Relaxed structures: Ti3NbGe8

One point defect at a time was put into Ti3NbGe8: Ge-on-Ti antisite (site 1 of 2); Ti vacancy (site 2 of 2); Ge vacancy (next to 5 Ge, 1 Nb and 4 Ti). The perfect cell has 24 atoms. Its lattice was held, and the atoms relaxed.

A neutral Ge-on-Ti antisite (site 1 of 2) in Ti3NbGe8 (C222), 24-atom cell, relaxed in r2SCAN:
{"group": "I222", "cell": {"a": 8.634, "b": 8.784, "c": 10.064}, "sites": [["Ge", "2c", 0, 0, 0.5], ["Ge", "4e", 0.1642, 0.5, 0.5], ["Ge", "4f", 0.155, 0.5, 0], ["Ge", "8k", 0.0867, 0.2484, 0.123], ["Ge", "8k", 0.0882, 0.2524, 0.6244], ["Ge", "8k", 0.1727, 0.0005, 0.2411], ["Nb", "4j", 0, 0.5, 0.2481], ["Ti", "2a", 0, 0, 0], ["Ti", "8k", 0.2499, 0.2489, 0.3713]]}

A neutral Ge-on-Ti antisite (site 1 of 2) in Ti3NbGe8 (C222), 24-atom cell, relaxed in PBEsol:
{"group": "I222", "cell": {"a": 8.537, "b": 8.77, "c": 9.983}, "sites": [["Ge", "2c", 0, 0, 0.5], ["Ge", "4e", 0.1656, 0.5, 0.5], ["Ge", "4f", 0.1571, 0.5, 0], ["Ge", "8k", 0.0851, 0.2484, 0.1232], ["Ge", "8k", 0.0875, 0.2526, 0.6242], ["Ge", "8k", 0.1721, 0.0003, 0.242], ["Nb", "4j", 0, 0.5, 0.2482], ["Ti", "2a", 0, 0, 0], ["Ti", "8k", 0.2498, 0.2492, 0.3714]]}

A neutral Ti vacancy (site 2 of 2) in Ti3NbGe8 (C222), 24-atom cell, relaxed in r2SCAN:
23
Lattice="4.3168 -4.3921 -5.0322 -4.3168 -4.3921 5.0322 -4.3168 4.3921 -5.0322" pbc="T T T"
Ti -0.037 -0.018 -7.511
Ge -0.697 -2.206 -6.305
Ti 2.158 -2.196 -6.305
Ti -2.158 2.196 -6.252
Ge 2.871 -4.375 -5.038
Ge -2.827 -4.316 -4.952
Ge -1.49 -0.076 -4.952
Ge -5.067 -2.201 -3.755
Ge 0.751 -2.191 -3.755
Ge -3.571 2.214 -3.76
Ge -1.493 -4.34 -2.604
Ge -2.824 -0.052 -2.604
Ge 1.445 -4.381 -2.504
Ge -5.762 -0.011 -2.504
Ge 0.697 -6.579 -1.272
Ge -3.593 -2.236 -1.272
Ge -0.724 -2.156 -1.272
Ge -2.871 -4.409 -0.006
Nb -0.022 -4.363 -0.044
Nb -4.294 -0.03 -0.044
Ge -5.063 -2.214 1.272
Ti -2.158 -2.196 1.251
Ti -4.28 -4.374 2.553

A neutral Ti vacancy (site 2 of 2) in Ti3NbGe8 (C222), 24-atom cell, relaxed in PBEsol:
23
Lattice="4.2684 -4.3848 -4.9915 -4.2684 -4.3848 4.9915 -4.2684 4.3848 -4.9915" pbc="T T T"
Ti -0.037 -0.023 -7.449
Ge -0.688 -2.206 -6.261
Ti 2.134 -2.192 -6.252
Ti -2.134 2.192 -6.203
Ge 2.84 -4.365 -4.996
Ge -2.798 -4.306 -4.916
Ge -1.47 -0.079 -4.916
Ge -4.987 -2.198 -3.725
Ge 0.718 -2.187 -3.725
Ge -3.531 2.21 -3.729
Ge -1.477 -4.328 -2.575
Ge -2.792 -0.057 -2.575
Ge 1.434 -4.37 -2.488
Ge -5.702 -0.015 -2.488
Ge 0.688 -6.563 -1.269
Ge -3.562 -2.239 -1.257
Ge -0.707 -2.146 -1.257
Ge -2.84 -4.405 -0.004
Nb -0.025 -4.353 -0.044
Nb -4.243 -0.031 -0.044
Ti -2.134 -2.192 1.24
Ge -5.005 -2.21 1.263
Ti -4.231 -4.362 2.534

A neutral Ge vacancy (next to 5 Ge, 1 Nb and 4 Ti) in Ti3NbGe8 (C222), 24-atom cell, relaxed in r2SCAN:
23
Lattice="4.3168 -4.3921 -5.0322 -4.3168 -4.3921 5.0322 -4.3168 4.3921 -5.0322" pbc="T T T"
Ti -0.044 0 -7.495
Ge -0.733 -2.212 -6.285
Ti -2.151 2.139 -6.275
Ge -1.472 0 -5.032
Ge -3.558 2.309 -3.865
Ti -2.151 -2.139 -3.789
Ge -5.001 -2.219 -3.741
Ge 0.767 -2.192 -3.749
Ge -1.571 -4.412 -2.694
Ti -0.044 0 -2.569
Ge 1.39 -4.456 -2.484
Ge -2.926 0.064 -2.548
Ge -5.888 0.02 -2.338
Ge -3.549 -2.2 -1.283
Ge -0.685 -2.173 -1.291
Ge 0.758 -6.701 -1.167
Ti -2.142 -6.586 -1.237
Ge -2.839 -4.392 0
Nb -0.02 -4.392 0
Nb -4.21 0 0
Ge -1.346 0 0
Ti -2.142 -2.198 1.237
Ge -5.049 -2.18 1.253

A neutral Ge vacancy (next to 5 Ge, 1 Nb and 4 Ti) in Ti3NbGe8 (C222), 24-atom cell, relaxed in PBEsol:
23
Lattice="4.2684 -4.3848 -4.9915 -4.2684 -4.3848 4.9915 -4.2684 4.3848 -4.9915" pbc="T T T"
Ti -0.043 0.005 -7.436
Ge -0.708 -2.202 -6.243
Ti -2.128 2.144 -6.223
Ge -1.453 0 -4.992
Ti -2.128 -2.144 -3.76
Ge -3.523 2.317 -3.84
Ge -4.951 -2.204 -3.702
Ge 0.752 -2.192 -3.72
Ge -1.558 -4.405 -2.668
Ge 1.379 -4.45 -2.463
Ti -0.043 -0.005 -2.547
Ge -2.89 0.065 -2.529
Ge -5.826 0.02 -2.323
Ge -3.517 -2.193 -1.272
Ge -0.683 -2.18 -1.289
Ge 0.745 -6.701 -1.152
Ti -2.117 -6.575 -1.227
Ge -2.807 -4.385 0
Nb -0.018 -4.385 0
Nb -4.177 0 0
Ge -1.323 0 0
Ti -2.117 -2.194 1.227
Ge -4.976 -2.183 1.252
